Relaxed structures: Co2PtNi8

Films of Co2PtNi8 with (100) faces were cut to different thicknesses. Each has the bulk's composition, and bare surfaces. Indices refer to the conventional cell of the ordered crystal (C2/m). The in-plane lattice was held at the bulk's, and all atoms relaxed.

The (100) surface of Co2PtNi8 (C2/m), 6.1 Å film, spin-polarized, relaxed in PBEsol:
11
Lattice="3.5027 0 0 0 5.5613 0 0 0 18.5903" pbc="T T F"
Co 0 4.459 6.666
Ni 1.751 0.447 7.094
Ni 0 2.221 7.547
Ni 1.751 3.859 8.108
Ni 0 5.509 8.734
Pt 1.751 1.655 9.295
Ni 0 3.362 9.857
Ni 1.751 5.011 10.482
Ni 0 1.089 11.044
Ni 1.751 2.863 11.496
Co 0 4.412 11.924

The (100) surface of Co2PtNi8 (C2/m), 6.1 Å film, spin-polarized, relaxed in r2SCAN:
11
Lattice="3.5104 0 0 0 5.5843 0 0 0 18.5903" pbc="T T F"
Co 0 4.473 6.616
Ni 1.755 0.461 7.09
Ni 0 2.214 7.545
Ni 1.755 3.881 8.099
Ni 0 5.528 8.727
Pt 1.755 1.662 9.295
Ni 0 3.38 9.863
Ni 1.755 5.027 10.492
Ni 0 1.11 11.046
Ni 1.755 2.862 11.5
Co 0 4.434 11.974

The (100) surface of Co2PtNi8 (C2/m), 12.3 Å film, spin-polarized, relaxed in PBEsol:
22
Lattice="3.5027 0 0 0 5.5613 0 0 0 24.7254" pbc="T T F"
Co 0 4.46 6.663
Ni 1.751 0.446 7.096
Ni 0 2.227 7.534
Ni 1.751 3.862 8.118
Ni 0 5.502 8.729
Pt 1.751 1.671 9.28
Ni 0 3.369 9.898
Ni 1.751 4.969 10.452
Ni 0 1.061 11.021
Ni 1.751 2.768 11.569
Co 0 4.452 12.087
Co 1.751 0.513 12.638
Ni 0 2.196 13.156
Ni 1.751 3.903 13.704
Ni 0 5.557 14.273
Ni 1.751 1.595 14.827
Pt 0 3.293 15.446
Ni 1.751 5.023 15.996
Ni 0 1.102 16.607
Ni 1.751 2.738 17.191
Ni 0 4.519 17.629
Co 1.751 0.504 18.062

The (100) surface of Co2PtNi8 (C2/m), 18.4 Å film, spin-polarized, relaxed in PBEsol:
33
Lattice="3.5027 0 0 0 5.5613 0 0 0 30.8604" pbc="T T F"
Co 0 4.464 6.662
Ni 1.751 0.452 7.095
Ni 0 2.231 7.533
Ni 1.751 3.867 8.117
Ni 0 5.508 8.727
Pt 1.751 1.675 9.28
Ni 0 3.374 9.897
Ni 1.751 4.972 10.449
Ni 0 1.063 11.021
Ni 1.751 2.77 11.568
Co 0 4.453 12.086
Co 1.751 0.514 12.634
Ni 0 2.196 13.159
Ni 1.751 3.909 13.696
Ni 0 5.558 14.28
Ni 1.751 1.588 14.826
Pt 0 3.31 15.43
Ni 1.751 5.031 16.035
Ni 0 1.061 16.581
Ni 1.751 2.71 17.165
Ni 0 4.424 17.701
Co 1.751 0.544 18.227
Co 0 2.167 18.775
Ni 1.751 3.849 19.292
Ni 0 5.556 19.84
Ni 1.751 1.648 20.411
Ni 0 3.245 20.963
Pt 1.751 4.945 21.581
Ni 0 1.112 22.134
Ni 1.751 2.753 22.743
Ni 0 4.388 23.327
Ni 1.751 0.607 23.765
Co 0 2.155 24.199

The (100) surface of Co2PtNi8 (C2/m), 18.4 Å film, spin-polarized, relaxed in r2SCAN:
33
Lattice="3.5104 0 0 0 5.5843 0 0 0 30.8604" pbc="T T F"
Co 0 4.53 6.561
Ni 1.755 0.503 7.034
Ni 0 2.256 7.475
Ni 1.755 3.918 8.055
Ni 0 5.558 8.666
Pt 1.755 1.72 9.218
Ni 0 3.425 9.851
Ni 1.755 5.024 10.397
Ni 0 1.096 10.974
Ni 1.755 2.806 11.532
Co 0 4.496 12.057
Co 1.755 0.521 12.607
Ni 0 2.207 13.139
Ni 1.755 3.925 13.683
Ni 0 5.581 14.279
Ni 1.755 1.59 14.817
Pt 0 3.323 15.43
Ni 1.755 5.057 16.043
Ni 0 1.066 16.581
Ni 1.755 2.722 17.178
Ni 0 4.44 17.721
Co 1.755 0.542 18.254
Co 0 2.151 18.803
Ni 1.755 3.841 19.329
Ni 0 5.551 19.886
Ni 1.755 1.623 20.464
Ni 0 3.222 21.009
Pt 1.755 4.927 21.643
Ni 0 1.089 22.194
Ni 1.755 2.728 22.805
Ni 0 4.39 23.385
Ni 1.755 0.56 23.827
Co 0 2.117 24.3
